Relaxed structures: CrFe2Pt9

One point defect at a time was put into CrFe2Pt9: Fe vacancy; Cr-on-Fe antisite; Cr-on-Pt antisite (site 2 of 4). The perfect cell has 48 atoms. Its lattice was held, and the atoms relaxed.

CrFe2Pt9 (P4/mmm), spin-polarized, not the ground state, relaxed in r2SCAN:
{"group": "P4/mmm", "cell": {"a": 3.891, "c": 11.693}, "sites": [["Cr", "1a", 0, 0, 0], ["Fe", "2g", 0, 0, 0.3328], ["Pt", "1c", 0.5, 0.5, 0], ["Pt", "2e", 0, 0.5, 0.5], ["Pt", "2h", 0.5, 0.5, 0.3348], ["Pt", "4i", 0, 0.5, 0.169]]}

A neutral Fe vacancy in CrFe2Pt9 (P4/mmm), 48-atom cell, spin-polarized, not the ground state, relaxed in r2SCAN:
{"group": "I4mm", "cell": {"a": 7.783, "c": 23.386}, "sites": [["Cr", "2a", 0, 0, 0.0008], ["Cr", "2a", 0, 0, 0.4999], ["Cr", "4b", 0, 0.5, 0.0015], ["Fe", "2a", 0, 0, 0.3323], ["Fe", "2a", 0, 0, 0.6665], ["Fe", "2a", 0, 0, 0.8339], ["Fe", "4b", 0, 0.5, 0.1663], ["Fe", "4b", 0, 0.5, 0.3317], ["Pt", "8c", 0.2484, 0.2484, 0.1672], ["Pt", "8c", 0.2486, 0.2486, 0.5003], ["Pt", "8c", 0.2491, 0.2491, 0.8326], ["Pt", "8d", 0, 0.2493, 0.0843], ["Pt", "8d", 0, 0.2494, 0.2496], ["Pt", "8d", 0, 0.2496, 0.5853], ["Pt", "8d", 0, 0.2496, 0.415], ["Pt", "8d", 0, 0.2499, 0.7496], ["Pt", "8d", 0, 0.2509, 0.9163]]}

A neutral Fe vacancy in CrFe2Pt9 (P4/mmm), 48-atom cell, spin-polarized, not the ground state, relaxed in PBEsol:
{"group": "I4mm", "cell": {"a": 7.721, "c": 23.175}, "sites": [["Cr", "2a", 0, 0, 0.0011], ["Cr", "2a", 0, 0, 0.5001], ["Cr", "4b", 0, 0.5, 0.0015], ["Fe", "2a", 0, 0, 0.3322], ["Fe", "2a", 0, 0, 0.6667], ["Fe", "2a", 0, 0, 0.8334], ["Fe", "4b", 0, 0.5, 0.1667], ["Fe", "4b", 0, 0.5, 0.3317], ["Pt", "8c", 0.2492, 0.2492, 0.1669], ["Pt", "8c", 0.2499, 0.2499, 0.0003], ["Pt", "8c", 0.2499, 0.2499, 0.3329], ["Pt", "8d", 0, 0.2489, 0.0838], ["Pt", "8d", 0, 0.2493, 0.2495], ["Pt", "8d", 0, 0.2501, 0.7497], ["Pt", "8d", 0, 0.2501, 0.4166], ["Pt", "8d", 0, 0.2502, 0.9167], ["Pt", "8d", 0, 0.2503, 0.5837]]}

A neutral Cr-on-Fe antisite in CrFe2Pt9 (P4/mmm), 48-atom cell, spin-polarized, not the ground state, relaxed in r2SCAN:
{"group": "I4mm", "cell": {"a": 7.783, "c": 23.386}, "sites": [["Cr", "2a", 0, 0, 0.0003], ["Cr", "2a", 0, 0, 0.1655], ["Cr", "2a", 0, 0, 0.4997], ["Cr", "4b", 0, 0.5, 0.0005], ["Fe", "2a", 0, 0, 0.3333], ["Fe", "2a", 0, 0, 0.6666], ["Fe", "2a", 0, 0, 0.8339], ["Fe", "4b", 0, 0.5, 0.1664], ["Fe", "4b", 0, 0.5, 0.3335], ["Pt", "8c", 0.2488, 0.2488, 0.4998], ["Pt", "8c", 0.2494, 0.2494, 0.8328], ["Pt", "8c", 0.2496, 0.2496, 0.6674], ["Pt", "8d", 0, 0.2489, 0.5848], ["Pt", "8d", 0, 0.2495, 0.7502], ["Pt", "8d", 0, 0.2498, 0.4152], ["Pt", "8d", 0, 0.25, 0.9159], ["Pt", "8d", 0, 0.2512, 0.2505], ["Pt", "8d", 0, 0.2519, 0.0835]]}

A neutral Cr-on-Fe antisite in CrFe2Pt9 (P4/mmm), 48-atom cell, spin-polarized, not the ground state, relaxed in PBEsol:
{"group": "I4mm", "cell": {"a": 7.721, "c": 23.175}, "sites": [["Cr", "2a", 0, 0, 0.0001], ["Cr", "2a", 0, 0, 0.1656], ["Cr", "2a", 0, 0, 0.4999], ["Cr", "4b", 0, 0.5, 0.0004], ["Fe", "2a", 0, 0, 0.3332], ["Fe", "2a", 0, 0, 0.667], ["Fe", "2a", 0, 0, 0.8333], ["Fe", "4b", 0, 0.5, 0.1668], ["Fe", "4b", 0, 0.5, 0.3334], ["Pt", "8c", 0.2498, 0.2498, 0.9999], ["Pt", "8c", 0.2498, 0.2498, 0.3331], ["Pt", "8c", 0.2499, 0.2499, 0.667], ["Pt", "8d", 0, 0.2496, 0.5834], ["Pt", "8d", 0, 0.2496, 0.9163], ["Pt", "8d", 0, 0.2499, 0.7501], ["Pt", "8d", 0, 0.2502, 0.4166], ["Pt", "8d", 0, 0.2504, 0.2502], ["Pt", "8d", 0, 0.2508, 0.0834]]}

A neutral Cr-on-Pt antisite (site 2 of 4) in CrFe2Pt9 (P4/mmm), 48-atom cell, spin-polarized, not the ground state, relaxed in r2SCAN:
{"group": "Immm", "cell": {"a": 7.783, "b": 7.783, "c": 23.386}, "sites": [["Cr", "2a", 0, 0, 0], ["Cr", "8m", 0.2497, 0, 0.25], ["Fe", "8m", 0.2441, 0.5, 0.4144], ["Fe", "8m", 0.2482, 0.5, 0.0832], ["Pt", "2b", 0, 0.5, 0.5], ["Pt", "2c", 0, 0, 0.5], ["Pt", "2d", 0, 0.5, 0], ["Pt", "4i", 0, 0, 0.1661], ["Pt", "4i", 0, 0, 0.3348], ["Pt", "4j", 0, 0.5, 0.1661], ["Pt", "4j", 0, 0.5, 0.3343], ["Pt", "8l", 0, 0.2428, 0.0819], ["Pt", "8l", 0, 0.2486, 0.4178], ["Pt", "8l", 0, 0.2493, 0.2502], ["Pt", "8n", 0.2478, 0.2419, 0], ["Pt", "16o", 0.2492, 0.2512, 0.1649]]}

A neutral Cr-on-Pt antisite (site 2 of 4) in CrFe2Pt9 (P4/mmm), 48-atom cell, spin-polarized, not the ground state, relaxed in PBEsol:
{"group": "Immm", "cell": {"a": 7.721, "b": 7.721, "c": 23.175}, "sites": [["Cr", "2a", 0, 0, 0], ["Cr", "8m", 0.2493, 0.5, 0.2499], ["Fe", "8m", 0.2487, 0.5, 0.0827], ["Fe", "8m", 0.2499, 0.5, 0.4163], ["Pt", "2b", 0, 0.5, 0.5], ["Pt", "2c", 0, 0, 0.5], ["Pt", "2d", 0, 0.5, 0], ["Pt", "4i", 0, 0, 0.1671], ["Pt", "4i", 0, 0, 0.3341], ["Pt", "4j", 0, 0.5, 0.1662], ["Pt", "4j", 0, 0.5, 0.3337], ["Pt", "8l", 0, 0.2418, 0.082], ["Pt", "8l", 0, 0.249, 0.4176], ["Pt", "8l", 0, 0.2494, 0.2503], ["Pt", "8n", 0.2467, 0.2415, 0], ["Pt", "16o", 0.2493, 0.2509, 0.166]]}
